Relaxed structures: PtPdNi2Si4

Biaxial strain was applied to PtPdNi2Si4 in the (010) plane. Positive strain is tensile. Indices refer to the conventional cell of the ordered crystal (Pm). The atoms and the rest of the lattice relaxed, so that the only stress is the imposed one.

PtPdNi2Si4 (Pm), relaxed in PBEsol (VASP):
{"group": "Pm", "cell": {"a": 5.343, "b": 3.428, "c": 5.787, "beta": 90.05}, "sites": [["Ni", "1b", 0.4929, 0.5, 0.3045], ["Ni", "1b", 0.9922, 0.5, 0.1952], ["Pd", "1a", 0.5026, 0, 0.6805], ["Pt", "1a", 0.0023, 0, 0.818], ["Si", "1a", 0.1802, 0, 0.3967], ["Si", "1a", 0.6804, 0, 0.1048], ["Si", "1b", 0.323, 0.5, 0.9391], ["Si", "1b", 0.8264, 0.5, 0.5612]]}

PtPdNi2Si4 (Pm), +0.8% biaxial strain in the (010) plane, relaxed in PBEsol (VASP):
{"group": "Pm", "cell": {"a": 5.385, "b": 3.392, "c": 5.834, "beta": 90.05}, "sites": [["Ni", "1b", 0.4936, 0.5, 0.304], ["Ni", "1b", 0.9928, 0.5, 0.1959], ["Pd", "1a", 0.5021, 0, 0.6811], ["Pt", "1a", 0.0017, 0, 0.8174], ["Si", "1a", 0.1811, 0, 0.3993], ["Si", "1a", 0.6811, 0, 0.1019], ["Si", "1b", 0.322, 0.5, 0.9413], ["Si", "1b", 0.8256, 0.5, 0.5591]]}

PtPdNi2Si4 (Pm), +1.6% biaxial strain in the (010) plane, relaxed in PBEsol (VASP):
{"group": "Pm", "cell": {"a": 5.428, "b": 3.356, "c": 5.88, "beta": 90.05}, "sites": [["Ni", "1b", 0.494, 0.5, 0.3036], ["Ni", "1b", 0.9932, 0.5, 0.1964], ["Pd", "1a", 0.5017, 0, 0.6817], ["Pt", "1a", 0.0012, 0, 0.8168], ["Si", "1a", 0.1819, 0, 0.4018], ["Si", "1a", 0.6818, 0, 0.0993], ["Si", "1b", 0.3212, 0.5, 0.9434], ["Si", "1b", 0.8248, 0.5, 0.557]]}

PtPdNi2Si4 (Pm), +2.4% biaxial strain in the (010) plane, relaxed in PBEsol (VASP):
{"group": "Pm", "cell": {"a": 5.471, "b": 3.318, "c": 5.926, "beta": 90.05}, "sites": [["Ni", "1b", 0.4943, 0.5, 0.3035], ["Ni", "1b", 0.9935, 0.5, 0.1967], ["Pd", "1a", 0.5014, 0, 0.6823], ["Pt", "1a", 0.0008, 0, 0.8163], ["Si", "1a", 0.1827, 0, 0.4043], ["Si", "1a", 0.6825, 0, 0.0966], ["Si", "1b", 0.3205, 0.5, 0.9456], ["Si", "1b", 0.8242, 0.5, 0.5548]]}

PtPdNi2Si4 (Pm), +2.4% biaxial strain in the (010) plane, other dimensions held, relaxed in PBEsol (VASP):
{"group": "Pm", "cell": {"a": 5.471, "b": 3.428, "c": 5.926, "beta": 90.05}, "sites": [["Ni", "1b", 0.4966, 0.5, 0.3009], ["Ni", "1b", 0.995, 0.5, 0.1988], ["Pd", "1a", 0.5001, 0, 0.6821], ["Pt", "1a", 0.9997, 0, 0.8163], ["Si", "1a", 0.1831, 0, 0.401], ["Si", "1a", 0.6836, 0, 0.1], ["Si", "1b", 0.3183, 0.5, 0.941], ["Si", "1b", 0.8237, 0.5, 0.5599]]}
